Relaxed structures: CoPt2Ni

Films of CoPt2Ni with (110) faces were cut to different thicknesses. Each has the bulk's composition, and bare surfaces. The in-plane lattice was held at the bulk's, and all atoms relaxed.

CoPt2Ni (P4/mmm), spin-polarized, relaxed in r2SCAN (VASP):
{"group": "P4/mmm", "cell": {"a": 2.69, "c": 7.321}, "sites": [["Co", "1a", 0, 0, 0], ["Ni", "1b", 0, 0, 0.5], ["Pt", "2h", 0.5, 0.5, 0.2504]]}

CoPt2Ni (P4/mmm), spin-polarized, relaxed in PBEsol (VASP):
{"group": "P4/mmm", "cell": {"a": 2.665, "c": 7.248}, "sites": [["Co", "1a", 0, 0, 0], ["Ni", "1b", 0, 0, 0.5], ["Pt", "2h", 0.5, 0.5, 0.2482]]}

The (110) surface of CoPt2Ni (P4/mmm), 3.8 Å film, spin-polarized, relaxed in r2SCAN (VASP):
8
Lattice="7.322 0 0 0 3.8042 0 0 0 14.8848" pbc="T T F"
Pt 1.815 0 6.513
Pt 5.507 0 6.513
Co 0 1.902 6.542
Ni 3.661 1.902 6.623
Co 0 0 8.343
Ni 3.661 0 8.262
Pt 1.815 1.902 8.372
Pt 5.507 1.902 8.372

The (110) surface of CoPt2Ni (P4/mmm), 3.8 Å film, spin-polarized, relaxed in PBEsol (VASP):
8
Lattice="7.2485 0 0 0 3.7695 0 0 0 14.8848" pbc="T T F"
Pt 1.834 0 6.515
Pt 5.414 0 6.515
Ni 3.624 1.885 6.59
Co 0 1.885 6.672
Co 0 0 8.213
Ni 3.624 0 8.294
Pt 1.834 1.885 8.37
Pt 5.414 1.885 8.37

The (110) surface of CoPt2Ni (P4/mmm), 5.7 Å film, spin-polarized, relaxed in r2SCAN (VASP):
12
Lattice="7.322 0 0 0 3.8042 0 0 0 16.7697" pbc="T T F"
Pt 1.849 0 6.492
Pt 5.473 0 6.492
Co 0 1.902 6.524
Ni 3.661 1.902 6.583
Co 0 0 8.385
Ni 3.661 0 8.385
Pt 1.825 1.902 8.385
Pt 5.498 1.902 8.385
Co 0 1.902 10.246
Ni 3.661 1.902 10.187
Pt 1.849 0 10.278
Pt 5.473 0 10.278

The (110) surface of CoPt2Ni (P4/mmm), 5.7 Å film, spin-polarized, relaxed in PBEsol (VASP):
12
Lattice="7.2485 0 0 0 3.7695 0 0 0 16.7697" pbc="T T F"
Pt 1.811 0 6.528
Pt 5.437 0 6.528
Co 0 1.885 6.588
Ni 3.624 1.885 6.592
Co 0 0 8.385
Ni 3.624 0 8.385
Pt 1.796 1.885 8.385
Pt 5.452 1.885 8.385
Pt 1.811 0 10.242
Pt 5.437 0 10.242
Co 0 1.885 10.182
Ni 3.624 1.885 10.177

The (110) surface of CoPt2Ni (P4/mmm), 7.5 Å film, spin-polarized, relaxed in r2SCAN (VASP):
16
Lattice="7.322 0 0 0 3.8042 0 0 0 18.6545" pbc="T T F"
Pt 1.856 0 6.48
Pt 5.466 0 6.48
Co 0 1.902 6.539
Ni 3.661 1.902 6.571
Co 0 0 8.309
Ni 3.661 0 8.35
Pt 1.836 1.902 8.376
Pt 5.486 1.902 8.376
Pt 1.836 0 10.279
Pt 5.486 0 10.279
Co 0 1.902 10.346
Ni 3.661 1.902 10.305
Co 0 0 12.115
Ni 3.661 0 12.084
Pt 1.856 1.902 12.174
Pt 5.466 1.902 12.174

The (110) surface of CoPt2Ni (P4/mmm), 7.5 Å film, spin-polarized, relaxed in PBEsol (VASP):
16
Lattice="7.2485 0 0 0 3.7695 0 0 0 18.6545" pbc="T T F"
Pt 1.853 0 6.521
Pt 5.395 0 6.521
Co 0 1.885 6.612
Ni 3.624 1.885 6.614
Co 0 0 8.261
Ni 3.624 0 8.399
Pt 1.784 1.885 8.396
Pt 5.464 1.885 8.396
Pt 1.784 0 10.259
Pt 5.464 0 10.259
Ni 3.624 1.885 10.256
Co 0 1.885 10.394
Co 0 0 12.042
Ni 3.624 0 12.041
Pt 1.853 1.885 12.133
Pt 5.395 1.885 12.133
